Relaxed structures: Ba2La4As3N2

Films of Ba2La4As3N2 with (101) faces were cut to different thicknesses. Each has the bulk's composition, and bare surfaces. Indices refer to the conventional cell of the ordered crystal (I4/mmm). The in-plane lattice was held at the bulk's, and all atoms relaxed.

Ba2La4As3N2 (I4/mmm), relaxed in PBEsol:
{"group": "I4/mmm", "cell": {"a": 4.859, "c": 25.457}, "sites": [["As", "2a", 0, 0, 0], ["As", "4e", 0, 0, 0.1654], ["Ba", "4e", 0, 0, 0.3012], ["La", "8g", 0, 0.5, 0.0807], ["N", "4e", 0, 0, 0.4037]]}

The (101) surface of Ba2La4As3N2 (I4/mmm), 4.8 Å film, relaxed in r2SCAN:
11
Lattice="4.9172 0 0 -2.4586 13.152 0 0 0 17.0021" pbc="T T F"
La 0 1.374 6.523
N 2.459 1.627 6.942
Ba 2.459 4.572 7.052
La 0 10.03 7.941
As 2.459 7.896 8.189
As 2.459 12.228 8.501
As 0 3.408 8.813
La 2.459 1.274 9.062
Ba 0 6.732 9.95
N 0 9.677 10.06
La 2.459 9.93 10.479

The (101) surface of Ba2La4As3N2 (I4/mmm), 4.8 Å film, relaxed in PBEsol:
11
Lattice="4.8585 0 0 -2.4293 12.9579 0 0 0 17.0021" pbc="T T F"
La 0 1.36 6.545
N 2.429 1.614 6.95
Ba 2.429 4.488 7.085
La 0 9.903 7.931
As 2.429 7.796 8.174
As 2.429 12.047 8.501
As 0 3.341 8.828
La 2.429 1.234 9.071
Ba 0 6.649 9.917
N 0 9.523 10.052
La 2.429 9.777 10.457

The (101) surface of Ba2La4As3N2 (I4/mmm), 9.5 Å film, relaxed in r2SCAN:
22
Lattice="4.9172 0 0 -2.4586 13.152 0 0 0 21.7744" pbc="T T F"
La 0 1.333 6.391
N 2.459 1.556 6.757
Ba 2.459 4.377 7.155
La 0 9.686 7.909
As 2.459 7.665 8.098
As 2.459 11.998 8.279
La 2.459 0.736 8.842
As 0 3.063 9.098
Ba 0 6.668 10.104
N 0 9.464 10.114
La 2.459 9.74 10.463
La 0 0.64 11.312
N 2.459 0.915 11.66
Ba 2.459 3.712 11.67
As 2.459 7.317 12.676
La 0 9.643 12.932
As 2.459 11.533 13.495
As 0 2.714 13.676
La 2.459 0.693 13.865
Ba 0 6.003 14.619
N 0 8.824 15.017
La 2.459 9.047 15.383

The (101) surface of Ba2La4As3N2 (I4/mmm), 9.5 Å film, relaxed in PBEsol:
22
Lattice="4.8585 0 0 -2.4293 12.9579 0 0 0 21.7744" pbc="T T F"
La 0 1.26 6.531
N 2.429 1.668 6.744
Ba 2.429 4.27 7.298
La 0 9.568 8.02
As 2.429 7.556 8.182
As 2.429 11.797 8.315
La 2.429 0.75 8.91
As 0 3.033 9.099
Ba 0 6.565 10.147
N 0 9.3 10.244
La 2.429 9.648 10.5
La 0 0.578 11.274
N 2.429 0.926 11.53
Ba 2.429 3.661 11.627
As 2.429 7.193 12.675
La 0 9.477 12.865
As 2.429 11.387 13.459
As 0 2.67 13.592
La 2.429 0.658 13.754
Ba 0 5.956 14.476
N 0 8.558 15.031
La 2.429 8.967 15.243

The (101) surface of Ba2La4As3N2 (I4/mmm), 14.3 Å film, relaxed in r2SCAN:
33
Lattice="4.9172 0 0 -2.4586 13.152 0 0 0 26.5467" pbc="T T F"
La 0 1.325 6.489
N 2.459 1.766 6.643
Ba 2.459 4.355 7.24
La 0 9.63 7.948
As 2.459 7.709 7.981
As 2.459 12.022 8.325
La 2.459 0.785 8.876
As 0 3.113 9.133
Ba 0 6.578 10.065
N 0 9.345 10.175
La 2.459 9.676 10.48
La 0 0.547 11.294
N 2.459 0.904 11.364
Ba 2.459 3.527 11.814
As 2.459 7.07 12.558
La 0 9.314 12.896
As 2.459 11.304 13.273
La 2.459 0.142 13.65
As 0 2.386 13.988
Ba 0 5.929 14.733
N 0 8.551 15.183
La 2.459 8.908 15.253
La 2.459 12.931 16.067
N 2.459 0.11 16.372
Ba 2.459 2.878 16.482
As 2.459 6.342 17.414
La 0 8.67 17.671
As 2.459 10.586 18.222
As 0 1.746 18.565
La 0 12.978 18.598
Ba 0 5.101 19.307
N 0 7.689 19.904
La 2.459 8.13 20.057

The (101) surface of Ba2La4As3N2 (I4/mmm), 14.3 Å film, relaxed in PBEsol:
33
Lattice="4.8585 0 0 -2.4293 12.9579 0 0 0 26.5467" pbc="T T F"
La 0 1.289 6.578
N 2.429 1.742 6.718
Ba 2.429 4.271 7.328
La 0 9.469 8.004
As 2.429 7.578 8.062
As 2.429 11.803 8.373
La 2.429 0.745 8.934
As 0 3.033 9.174
Ba 0 6.457 10.124
N 0 9.175 10.224
La 2.429 9.523 10.527
La 0 0.532 11.314
N 2.429 0.906 11.383
Ba 2.429 3.479 11.826
As 2.429 6.975 12.579
La 0 9.177 12.888
As 2.429 11.137 13.273
La 2.429 0.139 13.658
As 0 2.341 13.967
Ba 0 5.836 14.72
N 0 8.409 15.164
La 2.429 8.784 15.232
La 2.429 12.751 16.02
N 2.429 0.141 16.322
Ba 2.429 2.858 16.422
As 2.429 6.283 17.373
La 0 8.571 17.613
As 2.429 10.471 18.174
As 0 1.738 18.485
La 0 12.805 18.542
Ba 0 5.045 19.219
N 0 7.574 19.828
La 2.429 8.027 19.969
